Computed properties of Mg4Zr2AgAu3Ga4 (Pm)

This crystal was modelled from Mg2ScAu2Ga2 (R-3m) by replacing Sc by Hf, then replacing Hf by Zr, then replacing 25% of the Au by Ag in an ordered pattern.

Method
r2SCAN: meta-GGA DFT (VASP), gave the structure
PBEsol: plane-wave DFT (GPAW), relaxed for itself

Computing times, on virtual CPUs of a shared Intel Xeon server
Method | k-points | One run
r2SCAN (VASP) | 7×4×4 | not given
PBEsol (GPAW) | 7×4×4 | 2.9 min on 8 CPUs
One run is the wall time to compute the 14-atom cell from scratch, at fixed geometry with those k-points, plus any analysis of its bands, orbitals and charges, which differs between methods.

Optical values are for the mean permittivity over polarisations, from direct transitions, broadened by 0.1 eV or more, and lack excitons, local fields and phonons. They have a k-mesh of their own (10×6×6), which can leave them a few per cent off. Free electrons have Gaussian fillings of 0.2 eV here, and an assumed damping of 0.1 eV. In tests on known metals, the reflectance of orange or red light was typically 5 points off, but up to 30 in coloured ones such as copper and gold. In tests on known crystals, the index and extinction at 193 nm were typically 0.1 off, and at times 0.6. The density of states is a broadened average over interpolated bands, and can be 20% or more from the value at the Fermi level itself.

Structure
The crystal is monoclinic (Pm). Its primitive cell in extended XYZ format, in Å:
14
Lattice="2.1899 3.793 0 6.5834 -3.8009 -0.0101 2.2034 -1.2721 -7.9118" pbc="T T T"
Mg 6.571 -1.265 -4.801
Mg 2.211 -1.276 -4.78
Mg 4.367 0.007 -3.15
Mg 6.612 -3.817 -3.155
Zr 8.767 -5.061 -7.918
Zr 4.407 -0.016 -0.013
Ga 4.401 -2.541 -6.541
Ga 8.777 -2.539 -6.513
Ga 4.387 -2.533 -1.421
Ga 2.2 1.258 -1.368
Ag 6.59 -1.276 -1.9
Au 2.203 -1.272 -1.946
Au 4.388 -0.004 -5.995
Au 6.584 -3.801 -5.957

Properties
Property | r2SCAN | PBEsol
Formation energy (eV/atom) | −0.453 | −0.460
Volume per atom (Å³) | 18.81 | 18.59
Reflectance at 589 nm (%) | 43.7 | 49.2
Refractive index at 589 nm | 3.17 | 3.38
Extinction coefficient at 193 nm | 1.96 | 1.96
Density of states within 0.4 eV of E_F (states/eV per atom) | 0.40 | 0.41

It has no band gap in r2SCAN.